Tetragonal La2YNi from first principles

The starting structure is a calculated one from the Alexandria database (agm004386601).

The geometry is from r2SCAN (our DFT code, 500 eV cutoff) under symmetry constraints. Single-point runs followed with the hybrid HSE06 (our DFT code). Values from PBEsol (our DFT code) and the machine-learned potential PET-OMat-S follow a separate relaxation.

Computing times, on virtual CPUs of a shared AMD EPYC server
Method | k-points | One run
r2SCAN (our DFT code) | 11×11×4 | 65 s on 1 CPU
r2SCAN (VASP) | 11×11×4 | not given
PBEsol (our DFT code) | 11×11×4 | 40 s on 1 CPU
r2SCAN+rVV10 (our DFT code) | 11×11×4 | 40 s on 1 CPU
HSE06 (our DFT code) | 10×10×4 | 89 s on 4 CPUs
PET-OMat-S | n/a | under 1 s on 1 CPU
One run is the wall time to compute the 4-atom cell from scratch, at fixed geometry with those k-points, plus any analysis of its bands, orbitals and charges, which differs between methods.

The properties listed below are for a state with no moment on Ni. The Fermi velocity is from interpolated bands, which at times puts it 10 to 20% too low. HSE06 tends to make a metal's bands too wide and its moments too large, so a GGA is often nearer to measurement. The density of states is a broadened average over interpolated bands, and can be 20% or more from the value at the Fermi level itself.

The crystal is tetragonal (P4mm). Its primitive cell in POSCAR format:
La2YNi
1.0
3.5153 0 0
0 3.5153 0
0 0 9.3027
Ni Y La
1 1 2
Direct
0.5 0.5 0.8073
0 0 0.6469
0 0 0.9956
0.5 0.5 0.3322

Property | Method and value
Formation energy (eV/atom) | r2SCAN gives −0.106, PBEsol gives −0.113, PET-OMat-S gives −0.136
Volume per atom (Å³) | r2SCAN gives 28.74, PBEsol gives 26.64, PET-OMat-S gives 28.19
Bulk modulus (GPa) | PBEsol gives 39, PET-OMat-S gives 37
Density of states at E_F (states/eV per atom) | r2SCAN gives 1.23, HSE06 gives 0.93, PBEsol gives 1.23
Shear modulus (GPa) | PBEsol gives 18, PET-OMat-S gives 17
Debye temperature from elasticity (K) | PBEsol gives 182, PET-OMat-S gives 179
Highest phonon at Γ (cm⁻¹) | PBEsol gives 136, PET-OMat-S gives 134
Mean Fermi velocity (10⁵ m/s) | r2SCAN gives 3.3, HSE06 gives 4.0, PBEsol gives 3.0

It has no band gap in r2SCAN. It has none in HSE06 either.

At 0 K, PBEsol finds no imaginary vibration at the zone centre, though PET-OMat-S finds it unstable, with imaginary vibration in a supercell of 64 atoms (down to 31i cm⁻¹).